Crystal record: La4ZrSc3Bi2Sb2 (C2)

This crystal was modelled from La2Sc2BiSb (I4mm) by replacing 25% of the Sc by Zr in an ordered pattern.

The geometry is from r2SCAN (500 eV cutoff) under symmetry constraints. Values from the hybrid HSE06, PBEsol and the machine-learned potential PET-OMat-S follow a separate relaxation.

Computing times, on virtual CPUs of a shared AMD EPYC server
Method | k-points | One run
r2SCAN | 5×5×5 | 2.5 min on 2 CPUs
PBEsol | 5×5×5 | 3 min on 1 CPU
HSE06 | 5×5×5 | 2.4 min on 8 CPUs
HSEsol | 5×5×5 | 2.1 min on 8 CPUs
PET-OMat-S | n/a | under 1 s on 1 CPU
One run is the wall time to compute the 12-atom cell from scratch, at fixed geometry with those k-points, plus any analysis of its bands, orbitals and charges, which differs between methods.

HSE06 tends to make a metal's bands too wide and its moments too large, so a GGA is often nearer to measurement. The density of states is a broadened average over interpolated bands, and can be 20% or more from the value at the Fermi level itself.

The crystal is monoclinic (C2). Its primitive cell in extended XYZ format, in Å:
12
Lattice="-4.5806 4.5401 0 -4.5814 -4.5409 0 2.2907 2.2704 8.4704" pbc="T T T"
Zr -4.581 2.27 2.848
Sc -4.581 -2.271 2.855
Sc -6.872 -0.001 2.861
Sc -2.291 0 2.862
Sb -2.271 2.27 0.826
Sb -2.31 -2.27 0.826
La -4.58 4.51 0.002
La -4.582 0.029 0.002
La -4.579 4.514 5.907
La -4.582 0.026 5.907
Bi -2.272 2.271 5.004
Bi -2.309 -2.271 5.004

At 0 K, r2SCAN finds a vibration that is very soft or unstable.

Property | Method and value
Formation energy (eV/atom) | r2SCAN gives −0.888, HSE06 gives −0.909, PBEsol gives −0.784, PET-OMat-S gives −0.741
Volume per atom (Å³) | r2SCAN gives 29.36, HSE06 gives 29.09, PBEsol gives 28.15, PET-OMat-S gives 29.42
Bulk modulus (GPa) | PET-OMat-S gives 59
Density of states within 0.4 eV of E_F (states/eV per atom) | r2SCAN gives 1.25, HSE06 gives 0.92, PBEsol gives 1.37

It has no band gap in r2SCAN, and the states at the Fermi level are mainly La d and Sc d. It has none in HSE06 or HSEsol either.